Relaxed structures: TiPt4S10

One point defect at a time was put into TiPt4S10: Pt vacancy (site 1 of 2); Pt vacancy (site 2 of 2). The perfect cell has 45 atoms. Its lattice was held, and the atoms relaxed.

TiPt4S10 (P-3m1), relaxed in r2SCAN+D3(BJ)-ATM:
{"group": "P-3m1", "cell": {"a": 3.525, "c": 26.858}, "sites": [["Pt", "2c", 0, 0, 0.2047], ["Pt", "2c", 0, 0, 0.4017], ["S", "2d", "1/3", "2/3", 0.0506], ["S", "2d", "1/3", "2/3", 0.2508], ["S", "2d", "1/3", "2/3", 0.4479], ["S", "2d", "1/3", "2/3", 0.6445], ["S", "2d", "1/3", "2/3", 0.8416], ["Ti", "1a", 0, 0, 0]]}

A neutral Pt vacancy (site 1 of 2) in TiPt4S10 (P-3m1), 45-atom cell, relaxed in r2SCAN+D3(BJ):
{"group": "P31m", "cell": {"a": 6.104, "c": 26.323}, "sites": [["Pt", "1a", 0, 0, 0.3916], ["Pt", "1a", 0, 0, 0.5936], ["Pt", "1a", 0, 0, 0.7977], ["Pt", "2b", "1/3", "2/3", 0.212], ["Pt", "2b", "1/3", "2/3", 0.3913], ["Pt", "2b", "1/3", "2/3", 0.5935], ["Pt", "2b", "1/3", "2/3", 0.7977], ["S", "3c", 0, 0.3321, 0.9551], ["S", "3c", 0, 0.3332, 0.5464], ["S", "3c", 0, 0.3333, 0.7505], ["S", "3c", 0, 0.3335, 0.3443], ["S", "3c", 0, 0.3592, 0.162], ["S", "3c", 0, 0.6529, 0.2598], ["S", "3c", 0, 0.6647, 0.0583], ["S", "3c", 0, 0.6658, 0.4387], ["S", "3c", 0, 0.6666, 0.6408], ["S", "3c", 0, 0.6666, 0.8449], ["Ti", "1a", 0, 0, 0.0076], ["Ti", "2b", "1/3", "2/3", 0.0062]]}

A neutral Pt vacancy (site 1 of 2) in TiPt4S10 (P-3m1), 45-atom cell, relaxed in rVV10:
{"group": "P31m", "cell": {"a": 6.223, "c": 26.028}, "sites": [["Pt", "1a", 0, 0, 0.3954], ["Pt", "1a", 0, 0, 0.5949], ["Pt", "1a", 0, 0, 0.7962], ["Pt", "2b", "1/3", "2/3", 0.2094], ["Pt", "2b", "1/3", "2/3", 0.3952], ["Pt", "2b", "1/3", "2/3", 0.5948], ["Pt", "2b", "1/3", "2/3", 0.7962], ["S", "3c", 0, 0.3313, 0.9528], ["S", "3c", 0, 0.3332, 0.5464], ["S", "3c", 0, 0.3333, 0.7478], ["S", "3c", 0, 0.3339, 0.3465], ["S", "3c", 0, 0.3559, 0.1587], ["S", "3c", 0, 0.6536, 0.2587], ["S", "3c", 0, 0.6633, 0.0576], ["S", "3c", 0, 0.666, 0.4438], ["S", "3c", 0, 0.6666, 0.6434], ["S", "3c", 0, 0.6667, 0.8448], ["Ti", "1a", 0, 0, 0.0066], ["Ti", "2b", "1/3", "2/3", 0.0042]]}

A neutral Pt vacancy (site 1 of 2) in TiPt4S10 (P-3m1), 45-atom cell, relaxed in r2SCAN+D3(BJ)-ATM:
{"group": "P31m", "cell": {"a": 6.105, "c": 26.858}, "sites": [["Pt", "1a", 0, 0, 0.2012], ["Pt", "1a", 0, 0, 0.4059], ["Pt", "1a", 0, 0, 0.6099], ["Pt", "2b", "1/3", "2/3", 0.2012], ["Pt", "2b", "1/3", "2/3", 0.406], ["Pt", "2b", "1/3", "2/3", 0.6103], ["Pt", "2b", "1/3", "2/3", 0.7876], ["S", "3c", 0, 0.3333, 0.1548], ["S", "3c", 0, 0.3334, 0.3596], ["S", "3c", 0, 0.3343, 0.5637], ["S", "3c", 0, 0.3347, 0.9429], ["S", "3c", 0, 0.3479, 0.7409], ["S", "3c", 0, 0.6366, 0.8375], ["S", "3c", 0, 0.6667, 0.2475], ["S", "3c", 0, 0.6668, 0.6564], ["S", "3c", 0, 0.6668, 0.4523], ["S", "3c", 0, 0.6676, 0.0441], ["Ti", "1a", 0, 0, 0.9925], ["Ti", "2b", "1/3", "2/3", 0.9939]]}

A neutral Pt vacancy (site 2 of 2) in TiPt4S10 (P-3m1), 45-atom cell, relaxed in r2SCAN+D3(BJ):
{"group": "P31m", "cell": {"a": 6.104, "c": 26.323}, "sites": [["Pt", "1a", 0, 0, 0.2105], ["Pt", "1a", 0, 0, 0.4191], ["Pt", "1a", 0, 0, 0.778], ["Pt", "2b", "1/3", "2/3", 0.2105], ["Pt", "2b", "1/3", "2/3", 0.4194], ["Pt", "2b", "1/3", "2/3", 0.5984], ["Pt", "2b", "1/3", "2/3", 0.7777], ["S", "3c", 0, 0.3333, 0.9422], ["S", "3c", 0, 0.3334, 0.1631], ["S", "3c", 0, 0.3339, 0.7308], ["S", "3c", 0, 0.3341, 0.3718], ["S", "3c", 0, 0.346, 0.5506], ["S", "3c", 0, 0.6539, 0.6462], ["S", "3c", 0, 0.6659, 0.8254], ["S", "3c", 0, 0.6661, 0.4664], ["S", "3c", 0, 0.6667, 0.0458], ["S", "3c", 0, 0.6668, 0.2578], ["Ti", "1a", 0, 0, 0.9939], ["Ti", "2b", "1/3", "2/3", 0.9941]]}

A neutral Pt vacancy (site 2 of 2) in TiPt4S10 (P-3m1), 45-atom cell, relaxed in rVV10:
{"group": "P31m", "cell": {"a": 6.223, "c": 26.028}, "sites": [["Pt", "1a", 0, 0, 0.2097], ["Pt", "1a", 0, 0, 0.4118], ["Pt", "1a", 0, 0, 0.7841], ["Pt", "2b", "1/3", "2/3", 0.2097], ["Pt", "2b", "1/3", "2/3", 0.4121], ["Pt", "2b", "1/3", "2/3", 0.5979], ["Pt", "2b", "1/3", "2/3", 0.7839], ["S", "3c", 0, 0.3333, 0.161], ["S", "3c", 0, 0.3338, 0.9438], ["S", "3c", 0, 0.334, 0.7355], ["S", "3c", 0, 0.334, 0.3634], ["S", "3c", 0, 0.346, 0.5486], ["S", "3c", 0, 0.6537, 0.6472], ["S", "3c", 0, 0.6659, 0.8327], ["S", "3c", 0, 0.6659, 0.4607], ["S", "3c", 0, 0.6668, 0.2581], ["S", "3c", 0, 0.6671, 0.0489], ["Ti", "1a", 0, 0, 0.9943], ["Ti", "2b", "1/3", "2/3", 0.9974]]}

A neutral Pt vacancy (site 2 of 2) in TiPt4S10 (P-3m1), 45-atom cell, relaxed in r2SCAN+D3(BJ)-ATM:
{"group": "P31m", "cell": {"a": 6.105, "c": 26.858}, "sites": [["Pt", "1a", 0, 0, 0.2237], ["Pt", "1a", 0, 0, 0.578], ["Pt", "1a", 0, 0, 0.7901], ["Pt", "2b", "1/3", "2/3", 0.2241], ["Pt", "2b", "1/3", "2/3", 0.401], ["Pt", "2b", "1/3", "2/3", 0.5776], ["Pt", "2b", "1/3", "2/3", 0.79], ["S", "3c", 0, 0.3332, 0.7437], ["S", "3c", 0, 0.3333, 0.9563], ["S", "3c", 0, 0.3337, 0.5317], ["S", "3c", 0, 0.3342, 0.1773], ["S", "3c", 0, 0.3471, 0.3539], ["S", "3c", 0, 0.653, 0.4481], ["S", "3c", 0, 0.6658, 0.6244], ["S", "3c", 0, 0.6663, 0.27], ["S", "3c", 0, 0.6666, 0.8365], ["S", "3c", 0, 0.6668, 0.0579], ["Ti", "1a", 0, 0, 0.0071], ["Ti", "2b", "1/3", "2/3", 0.0071]]}
